Relaxed structures: GeSiCSn

Biaxial strain was applied to GeSiCSn in the (0001) plane. Positive strain is tensile. Indices refer to the conventional cell of the ordered crystal (P3m1). The atoms and the rest of the lattice relaxed, so that the only stress is the imposed one.

GeSiCSn (P3m1), -1% biaxial strain in the (0001) plane, relaxed in PBEsol (VASP):
{"group": "P3m1", "cell": {"a": 3.668, "c": 6.192}, "sites": [["C", "1a", 0, 0, 0.3503], ["Ge", "1c", "2/3", "1/3", 0.89], ["Si", "1a", 0, 0, 0.043], ["Sn", "1c", "2/3", "1/3", 0.4667]]}

GeSiCSn (P3m1), -2% biaxial strain in the (0001) plane, relaxed in PBEsol (VASP):
{"group": "P3m1", "cell": {"a": 3.631, "c": 6.213}, "sites": [["C", "1a", 0, 0, 0.3498], ["Ge", "1c", "2/3", "1/3", 0.8887], ["Si", "1a", 0, 0, 0.0442], ["Sn", "1c", "2/3", "1/3", 0.4674]]}

GeSiCSn (P3m1), -3% biaxial strain in the (0001) plane, relaxed in PBEsol (VASP):
{"group": "P3m1", "cell": {"a": 3.594, "c": 6.237}, "sites": [["C", "1a", 0, 0, 0.3492], ["Ge", "1c", "2/3", "1/3", 0.8872], ["Si", "1a", 0, 0, 0.0454], ["Sn", "1c", "2/3", "1/3", 0.4682]]}

GeSiCSn (P3m1), -3% biaxial strain in the (0001) plane, other dimensions held, relaxed in PBEsol (VASP):
{"group": "P3m1", "cell": {"a": 3.594, "c": 6.173}, "sites": [["C", "1a", 0, 0, 0.3502], ["Ge", "1c", "2/3", "1/3", 0.8873], ["Si", "1a", 0, 0, 0.0445], ["Sn", "1c", "2/3", "1/3", 0.468]]}
